Relaxed structures: In4P3Sb

In In4P3Sb, every Sb atom was replaced by As or Bi. Each began in the structure of In4P3Sb, and the atoms and the lattice relaxed within its symmetry.

In4P3As (P-43m), relaxed in r2SCAN (VASP):
{"group": "P-43m", "cell": {"a": 5.955}, "sites": [["As", "1a", 0, 0, 0], ["In", "4e", 0.2539, 0.2539, 0.2539], ["P", "3c", 0, 0.5, 0.5]]}

In4P3Bi (P-43m), relaxed in r2SCAN (VASP):
{"group": "P-43m", "cell": {"a": 6.116}, "sites": [["Bi", "1a", 0, 0, 0], ["In", "4e", 0.2647, 0.2647, 0.2647], ["P", "3c", 0, 0.5, 0.5]]}

In4P3Bi (P-43m), relaxed in LDA (Quantum ESPRESSO):
{"group": "P-43m", "cell": {"a": 6.025}, "sites": [["Bi", "1a", 0, 0, 0], ["In", "4e", 0.265, 0.265, 0.265], ["P", "3c", 0, 0.5, 0.5]]}

In4P3As (P-43m), held on the lattice of In4P3Sb, relaxed in r2SCAN (VASP):
{"group": "P-43m", "cell": {"a": 6.069}, "sites": [["As", "1a", 0, 0, 0], ["In", "4e", 0.2538, 0.2538, 0.2538], ["P", "3c", 0, 0.5, 0.5]]}
